Relaxed structures: MoCoSi

The crystal structure of MoCoSi was changed from Pnma to F-43m or P4/nmm. The composition was held, and the atoms and the lattice relaxed within each structure's symmetry.

MoCoSi (Pnma), relaxed in r2SCAN-L (VASP):
{"group": "Pnma", "cell": {"a": 6.03, "b": 3.605, "c": 6.899}, "sites": [["Co", "4c", 0.1444, 0.25, 0.4405], ["Mo", "4c", 0.0263, 0.25, 0.8276], ["Si", "4c", 0.2266, 0.75, 0.6233]]}

MoCoSi (F-43m), spin-polarized, relaxed in r2SCAN (our DFT code):
{"group": "F-43m", "cell": {"a": 5.516}, "sites": [["Co", "4c", 0.25, 0.25, 0.25], ["Mo", "4a", 0, 0, 0], ["Si", "4b", 0, 0, 0.5]]}

MoCoSi (F-43m), spin-polarized, relaxed in HSE06 (our DFT code):
{"group": "F-43m", "cell": {"a": 5.49}, "sites": [["Co", "4c", 0.25, 0.25, 0.25], ["Mo", "4a", 0, 0, 0], ["Si", "4b", 0, 0, 0.5]]}

MoCoSi (P4/nmm), relaxed in PBEsol (our DFT code):
{"group": "P4/nmm", "origin": 2, "cell": {"a": 3.486, "c": 6.133}, "sites": [["Co", "2a", 0.25, 0.75, 0], ["Mo", "2c", 0.25, 0.25, 0.6433], ["Si", "2c", 0.25, 0.25, 0.229]]}

MoCoSi (P4/nmm), relaxed in r2SCAN-L (VASP):
{"group": "P4/nmm", "origin": 2, "cell": {"a": 3.504, "c": 6.18}, "sites": [["Co", "2a", 0.25, 0.75, 0], ["Mo", "2c", 0.25, 0.25, 0.6426], ["Si", "2c", 0.25, 0.25, 0.2284]]}

MoCoSi (P4/nmm), relaxed in HSE06 (our DFT code):
{"group": "P4/nmm", "origin": 2, "cell": {"a": 3.466, "c": 6.156}, "sites": [["Co", "2a", 0.25, 0.75, 0], ["Mo", "2c", 0.25, 0.25, 0.6394], ["Si", "2c", 0.25, 0.25, 0.2229]]}
